Relaxed structures: GeSi2O6

In GeSi2O6, one Ge atom in 4 was replaced by Ga, In or Sb. All runs used one cell of 36 atoms, in which the atoms and the lattice relaxed.

GeSi2O6 (C2), relaxed in LDA (VASP):
{"group": "C2", "cell": {"a": 8.521, "b": 4.849, "c": 5.448, "beta": 90.61}, "sites": [["Ge", "2a", 0, 0.5406, 0], ["O", "4c", 0.0581, 0.3347, 0.757], ["O", "4c", 0.1503, 0.7497, 0.1067], ["O", "4c", 0.2104, 0.9166, 0.5627], ["Si", "4c", 0.2274, 0.2288, 0.6629]]}

Ga substituting for Ge in GeSi2O6 (C2), 1 in 4, spin-polarized, relaxed in LDA (VASP):
36
Lattice="-0.0234 4.844 5.4473 -0.0234 -4.844 5.4473 8.6123 0 -0.0366" pbc="T T T"
O 3.767 -0.823 1.34
Si 2.318 -1.308 1.825
Si 6.684 1.101 1.813
O 6.813 -0.418 2.358
O 2.468 2.011 2.363
O 1.791 -0.411 3.076
O 6.207 1.996 3.084
Si 6.268 -1.321 3.594
Si 1.953 1.108 3.608
O 0.443 -3.252 4.115
O 4.825 -0.801 4.114
O 0.515 1.625 4.142
O 2.943 -3.566 4.812
O 7.312 -1.218 4.837
O 3.013 1.203 4.834
O 7.326 3.657 4.822
Ga 4.283 -4.598 5.429
Ge -0.023 -2.236 5.447
Ge 4.283 0.191 5.429
Ge -0.023 2.63 5.447
O 5.623 -3.566 6.046
O 1.253 -1.218 6.021
O 5.553 1.203 6.024
O 1.239 3.657 6.036
O 8.123 -3.252 6.743
O 3.741 -0.801 6.744
O 8.051 1.625 6.716
Si 2.298 -1.321 7.264
Si 6.612 1.108 7.25
O 6.775 -0.411 7.782
O 2.359 1.996 7.774
O 1.752 -0.418 8.5
O 6.097 2.011 8.495
Si 6.248 -1.308 9.033
Si 1.881 1.101 9.045
O 4.798 -0.823 9.518

In substituting for Ge in GeSi2O6 (C2), 1 in 4, spin-polarized, relaxed in LDA (VASP):
36
Lattice="-0.018 4.8184 5.4839 -0.018 -4.8184 5.4839 8.7601 0 -0.0276" pbc="T T T"
O 3.762 -0.88 1.494
Si 2.264 -1.289 1.876
Si 6.911 1.083 1.874
O 6.938 -0.455 2.382
O 2.494 1.964 2.362
O 1.745 -0.419 3.152
O 6.525 1.958 3.187
Si 6.411 -1.34 3.645
Si 1.994 1.105 3.651
O 0.364 -3.295 4.133
O 4.976 -0.824 4.188
O 0.592 1.682 4.216
O 2.879 -3.414 4.754
O 3.117 1.181 4.82
O 7.495 3.731 4.842
O 7.477 -1.23 4.871
In 4.362 -4.536 5.47
Ge -0.018 -2.258 5.484
Ge 4.362 0.167 5.47
Ge -0.018 2.692 5.484
O 1.247 -1.23 6.069
O 5.607 1.181 6.12
O 1.229 3.731 6.098
O 5.845 -3.414 6.187
O 8.132 1.682 6.724
O 8.36 -3.295 6.807
O 3.748 -0.824 6.752
Si 2.313 -1.34 7.295
Si 6.73 1.105 7.289
O 6.979 -0.419 7.788
O 2.199 1.958 7.753
O 1.786 -0.455 8.559
O 6.23 1.964 8.578
Si 6.46 -1.289 9.064
Si 1.813 1.083 9.066
O 4.962 -0.88 9.446

Sb substituting for Ge in GeSi2O6 (C2), 1 in 4, spin-polarized, relaxed in LDA (VASP):
36
Lattice="-0.1321 4.8668 5.5989 -0.1321 -4.8668 5.5989 8.5712 0 -0.2105" pbc="T T T"
O 3.601 -0.565 1.735
Si 6.615 1.083 1.719
Si 2.143 -1.212 2.026
O 6.677 -0.377 2.404
O 2.405 2.046 2.49
O 6.176 2.127 2.872
O 1.467 -0.325 3.205
Si 6.143 -1.36 3.58
Si 1.812 1.173 3.721
O 4.712 -0.898 4.189
O 0.36 -3.396 4.262
O 0.43 1.802 4.278
O 7.179 -1.359 4.829
O 7.147 3.736 4.758
O 2.879 -3.755 4.905
O 2.902 1.156 4.929
Ge 4.154 0.094 5.494
Sb 4.154 4.657 5.494
Ge -0.132 -2.4 5.599
Ge -0.132 2.763 5.599
O 5.428 -3.755 6.083
O 5.405 1.156 6.058
O 1.128 -1.359 6.158
O 1.161 3.736 6.229
O 7.947 -3.396 6.726
O 7.877 1.802 6.709
O 3.595 -0.898 6.798
Si 6.495 1.173 7.266
Si 2.164 -1.36 7.407
O 6.84 -0.325 7.783
O 2.131 2.127 8.115
O 5.902 2.046 8.497
O 1.631 -0.377 8.583
Si 6.164 -1.212 8.961
O 4.707 -0.565 9.252
Si 1.692 1.083 9.268
